Relaxed structures: Ti2TaNbRu4

One point defect at a time was put into Ti2TaNbRu4: Ti-on-Nb antisite; Nb-on-Ru antisite (next to 1 Nb, 3 Ta and 4 Ti); Ru-on-Ta antisite. The perfect cell has 32 atoms. Its lattice was held, and the atoms relaxed.

Ti2TaNbRu4 (R-3m), relaxed in r2SCAN (VASP):
{"group": "R-3m", "cell": {"a": 4.405, "c": 21.619}, "sites": [["Nb", "3b", 0, 0, 0.5], ["Ru", "6c", 0, 0, 0.1238], ["Ru", "6c", 0, 0, 0.3741], ["Ta", "3a", 0, 0, 0], ["Ti", "6c", 0, 0, 0.2487]]}

Ti2TaNbRu4 (R-3m), relaxed in PBEsol (VASP):
{"group": "R-3m", "cell": {"a": 4.374, "c": 21.469}, "sites": [["Nb", "3b", 0, 0, 0.5], ["Ru", "6c", 0, 0, 0.1239], ["Ru", "6c", 0, 0, 0.3741], ["Ta", "3a", 0, 0, 0], ["Ti", "6c", 0, 0, 0.2486]]}

A neutral Ti-on-Nb antisite in Ti2TaNbRu4 (R-3m), 32-atom cell, relaxed in r2SCAN (VASP):
{"group": "R-3m", "cell": {"a": 8.811, "c": 21.619}, "sites": [["Nb", "9d", 0, 0.5, 0.5], ["Ru", "6c", 0, 0, 0.1238], ["Ru", "6c", 0, 0, 0.3751], ["Ru", "18h", 0, 0.5, 0.6259], ["Ru", "18h", 0.0031, 0.5016, 0.1245], ["Ta", "3a", 0, 0, 0], ["Ta", "9e", 0, 0.5, 0], ["Ti", "3b", 0, 0, 0.5], ["Ti", "6c", 0, 0, 0.2486], ["Ti", "18h", 0.0009, 0.5004, 0.2486]]}

A neutral Ti-on-Nb antisite in Ti2TaNbRu4 (R-3m), 32-atom cell, relaxed in PBEsol (VASP):
{"group": "R-3m", "cell": {"a": 8.748, "c": 21.469}, "sites": [["Nb", "9e", 0, 0.5, 0], ["Ru", "6c", 0, 0, 0.1247], ["Ru", "6c", 0, 0, 0.3761], ["Ru", "18h", 0, 0.5, 0.1258], ["Ru", "18h", 0.0034, 0.5017, 0.6246], ["Ta", "3b", 0, 0, 0.5], ["Ta", "9d", 0, 0.5, 0.5], ["Ti", "3a", 0, 0, 0], ["Ti", "6c", 0, 0, 0.2514], ["Ti", "18h", 0.0009, 0.5005, 0.7486]]}

A neutral Nb-on-Ru antisite (next to 1 Nb, 3 Ta and 4 Ti) in Ti2TaNbRu4 (R-3m), 32-atom cell, relaxed in r2SCAN (VASP):
{"group": "R3m", "cell": {"a": 8.811, "c": 21.619}, "sites": [["Nb", "3a", 0, 0, 0.3753], ["Nb", "3a", 0, 0, 0.4994], ["Nb", "9b", 0.1669, 0.3338, 0.8334], ["Ru", "3a", 0, 0, 0.1246], ["Ru", "3a", 0, 0, 0.6255], ["Ru", "3a", 0, 0, 0.8755], ["Ru", "9b", 0.0004, 0.5002, 0.8753], ["Ru", "9b", 0.0041, 0.502, 0.6244], ["Ru", "9b", 0.1671, 0.3342, 0.7079], ["Ru", "9b", 0.1692, 0.3383, 0.4588], ["Ta", "3a", 0, 0, 0], ["Ta", "9b", 0.1668, 0.3336, 0.3334], ["Ti", "3a", 0, 0, 0.2509], ["Ti", "3a", 0, 0, 0.7501], ["Ti", "9b", 0.0011, 0.5005, 0.2496], ["Ti", "9b", 0.1675, 0.335, 0.0835]]}

A neutral Nb-on-Ru antisite (next to 1 Nb, 3 Ta and 4 Ti) in Ti2TaNbRu4 (R-3m), 32-atom cell, relaxed in PBEsol (VASP):
{"group": "R3m", "cell": {"a": 8.748, "c": 21.469}, "sites": [["Nb", "3a", 0, 0, 0.0005], ["Nb", "3a", 0, 0, 0.1247], ["Nb", "9b", 0.0006, 0.5003, 0], ["Ru", "3a", 0, 0, 0.3753], ["Ru", "3a", 0, 0, 0.6246], ["Ru", "3a", 0, 0, 0.8746], ["Ru", "9b", 0.0009, 0.5005, 0.1254], ["Ru", "9b", 0.0047, 0.5024, 0.3745], ["Ru", "9b", 0.1669, 0.3337, 0.9581], ["Ru", "9b", 0.1686, 0.3372, 0.2089], ["Ta", "3a", 0, 0, 0.5], ["Ta", "9b", 0.0005, 0.5003, 0.5], ["Ti", "3a", 0, 0, 0.2493], ["Ti", "3a", 0, 0, 0.7499], ["Ti", "9b", 0.0015, 0.5007, 0.7498], ["Ti", "9b", 0.1672, 0.3343, 0.5838]]}

A neutral Ru-on-Ta antisite in Ti2TaNbRu4 (R-3m), 32-atom cell, relaxed in r2SCAN (VASP):
{"group": "R-3m", "cell": {"a": 8.811, "c": 21.619}, "sites": [["Nb", "3b", 0, 0, 0.5], ["Nb", "9d", 0, 0.5, 0.5], ["Ru", "3a", 0, 0, 0], ["Ru", "6c", 0, 0, 0.1303], ["Ru", "6c", 0, 0, 0.376], ["Ru", "18h", 0.0029, 0.5015, 0.125], ["Ru", "18h", 0.0134, 0.5067, 0.3762], ["Ta", "9e", 0, 0.5, 0], ["Ti", "6c", 0, 0, 0.2504], ["Ti", "18h", 0.0208, 0.5104, 0.7452]]}

A neutral Ru-on-Ta antisite in Ti2TaNbRu4 (R-3m), 32-atom cell, relaxed in PBEsol (VASP):
{"group": "R-3m", "cell": {"a": 8.748, "c": 21.469}, "sites": [["Nb", "3b", 0, 0, 0.5], ["Nb", "9d", 0, 0.5, 0.5], ["Ru", "3a", 0, 0, 0], ["Ru", "6c", 0, 0, 0.1302], ["Ru", "6c", 0, 0, 0.3761], ["Ru", "18h", 0.0032, 0.5016, 0.1251], ["Ru", "18h", 0.0129, 0.5065, 0.3762], ["Ta", "9e", 0, 0.5, 0], ["Ti", "6c", 0, 0, 0.2503], ["Ti", "18h", 0.0203, 0.5101, 0.7454]]}
